Relaxed structures: Sr5Ca

In Sr5Ca, every Ca atom was replaced by Ba or La. Each began in the structure of Sr5Ca, and the atoms and the lattice relaxed within its symmetry.

Sr5Ca (P4/mmm), relaxed in PBEsol (VASP):
{"group": "P4/mmm", "cell": {"a": 4.642, "c": 13.722}, "sites": [["Ca", "1d", 0.5, 0.5, 0.5], ["Sr", "1a", 0, 0, 0], ["Sr", "2g", 0, 0, 0.3437], ["Sr", "2h", 0.5, 0.5, 0.172]]}

Sr5Ca (P4/mmm), relaxed in PBEsol+D3(BJ) (GPAW):
{"group": "P4/mmm", "cell": {"a": 4.528, "c": 13.621}, "sites": [["Ca", "1d", 0.5, 0.5, 0.5], ["Sr", "1a", 0, 0, 0], ["Sr", "2g", 0, 0, 0.3438], ["Sr", "2h", 0.5, 0.5, 0.172]]}

Sr5Ca (P4/mmm), relaxed in r2SCAN-L (VASP):
{"group": "P4/mmm", "cell": {"a": 4.759, "c": 13.757}, "sites": [["Ca", "1d", 0.5, 0.5, 0.5], ["Sr", "1a", 0, 0, 0], ["Sr", "2g", 0, 0, 0.345], ["Sr", "2h", 0.5, 0.5, 0.1727]]}

Sr5Ca (P4/mmm), relaxed in WC (SIESTA):
{"group": "P4/mmm", "cell": {"a": 4.576, "c": 13.589}, "sites": [["Ca", "1d", 0.5, 0.5, 0.5], ["Sr", "1a", 0, 0, 0], ["Sr", "2g", 0, 0, 0.3426], ["Sr", "2h", 0.5, 0.5, 0.1712]]}

Sr5Ba (P4/mmm), relaxed in PBEsol+D3(BJ) (GPAW):
{"group": "P4/mmm", "cell": {"a": 4.626, "c": 13.808}, "sites": [["Ba", "1d", 0.5, 0.5, 0.5], ["Sr", "1a", 0, 0, 0], ["Sr", "2g", 0, 0, 0.328], ["Sr", "2h", 0.5, 0.5, 0.1644]]}

Sr5Ba (P4/mmm), relaxed in r2SCAN-L (VASP):
{"group": "P4/mmm", "cell": {"a": 4.877, "c": 14.087}, "sites": [["Ba", "1d", 0.5, 0.5, 0.5], ["Sr", "1a", 0, 0, 0], ["Sr", "2g", 0, 0, 0.3253], ["Sr", "2h", 0.5, 0.5, 0.1633]]}

Sr5La (P4/mmm), relaxed in PBEsol+D3(BJ) (GPAW):
{"group": "P4/mmm", "cell": {"a": 3.971, "c": 17.236}, "sites": [["La", "1d", 0.5, 0.5, 0.5], ["Sr", "1a", 0, 0, 0], ["Sr", "2g", 0, 0, 0.3484], ["Sr", "2h", 0.5, 0.5, 0.1746]]}

Sr5La (P4/mmm), relaxed in r2SCAN-L (VASP):
{"group": "P4/mmm", "cell": {"a": 4.206, "c": 17.388}, "sites": [["La", "1d", 0.5, 0.5, 0.5], ["Sr", "1a", 0, 0, 0], ["Sr", "2g", 0, 0, 0.3486], ["Sr", "2h", 0.5, 0.5, 0.1749]]}

Sr5La (P4/mmm), relaxed in WC (SIESTA):
{"group": "P4/mmm", "cell": {"a": 3.967, "c": 17.349}, "sites": [["La", "1d", 0.5, 0.5, 0.5], ["Sr", "1a", 0, 0, 0], ["Sr", "2g", 0, 0, 0.3467], ["Sr", "2h", 0.5, 0.5, 0.1728]]}

Sr5Ba (P4/mmm), held on the lattice of Sr5Ca, relaxed in PBEsol (VASP):
{"group": "P4/mmm", "cell": {"a": 4.642, "c": 13.721}, "sites": [["Ba", "1d", 0.5, 0.5, 0.5], ["Sr", "1a", 0, 0, 0], ["Sr", "2g", 0, 0, 0.3283], ["Sr", "2h", 0.5, 0.5, 0.1646]]}

Sr5Ba (P4/mmm), held on the lattice of Sr5Ca, relaxed in PBEsol+D3(BJ) (GPAW):
{"group": "P4/mmm", "cell": {"a": 4.528, "c": 13.62}, "sites": [["Ba", "1d", 0.5, 0.5, 0.5], ["Sr", "1a", 0, 0, 0], ["Sr", "2g", 0, 0, 0.3287], ["Sr", "2h", 0.5, 0.5, 0.1646]]}

Sr5Ba (P4/mmm), held on the lattice of Sr5Ca, relaxed in r2SCAN-L (VASP):
{"group": "P4/mmm", "cell": {"a": 4.758, "c": 13.761}, "sites": [["Ba", "1d", 0.5, 0.5, 0.5], ["Sr", "1a", 0, 0, 0], ["Sr", "2g", 0, 0, 0.3269], ["Sr", "2h", 0.5, 0.5, 0.1641]]}
